Cubic Cr4AgZnS8 from first principles

The starting structure is a calculated one, made by putting other elements into a structure from the Materials Project or the Crystallography Open Database and relaxing it with the learned potential PET-OMat.

How was it computed?
Structure relaxed by PBEsol in our DFT code. Also run on that structure: mBEEF (VASP). Relaxed separately: the machine-learned potential PET-OMat-S.

Computing times, on virtual CPUs of a shared AMD EPYC server
Method | k-points | One run
PBEsol (our DFT code) | 5×5×5 | 53 s on 1 CPU
mBEEF (VASP) | 5×5×5 | not given
r2SCAN (Quantum ESPRESSO) | 5×5×5 | not given
HISS (our DFT code) | 3×3×3 | 1.9 min on 2 CPUs
HSE06 (our DFT code) | 3×3×3 | 96 s on 2 CPUs
PET-OMat-S | n/a | under 1 s on 1 CPU
PBEsol+DMFT (w2dynamics) | 6×6×6 | not given
One run is the wall time to compute the 14-atom cell from scratch, at fixed geometry with those k-points, plus any analysis of its bands, orbitals and charges, which differs between methods. DMFT's k-points and times are for primitive cells, which can have fewer atoms, and one run covers its bands and all the iterations of its loop.

The formation energy's elemental references include the S8 molecule. mBEEF is a meta-GGA that was fitted to molecules, solids and adsorption together. The density of states is a broadened average over interpolated bands, and can be 20% or more from the value at the Fermi level itself. Bulk Cr4AgZnS8 was computed with parallel spins. At its relaxed geometry under PBEsol, the lower of two antiparallel starts ends within 15 meV per magnetic atom, so the true order is left open.

Where are the atoms?
data_Cr4AgZnS8
_symmetry_space_group_name_H-M 'F-43m'
_symmetry_Int_Tables_number 216
_cell_length_a 9.928
_cell_length_b 9.928
_cell_length_c 9.928
_cell_angle_alpha 90
_cell_angle_beta 90
_cell_angle_gamma 90
loop_
_atom_site_label
_atom_site_fract_x
_atom_site_fract_y
_atom_site_fract_z
S1 0.1148 0.1148 0.3852
S2 0.1391 0.1391 0.8609
Cr1 0.126 0.126 0.626
Zn1 0.25 0.25 0.25
Ag1 0 0 0

What is known of its stability?
At 0 K, PBEsol finds no imaginary vibration at the zone centre.

What does the calculation predict?
Method | Formation energy (eV/atom) | Bulk modulus (GPa) | Density of states within 0.4 eV of E_F (states/eV per atom) | Shear modulus (GPa)
PBEsol | −0.674 | 98 | 0.36 | 30
PET-OMat-S | −0.671 | 82 | n/a | 32
mBEEF | n/a | n/a | 0.30 | n/a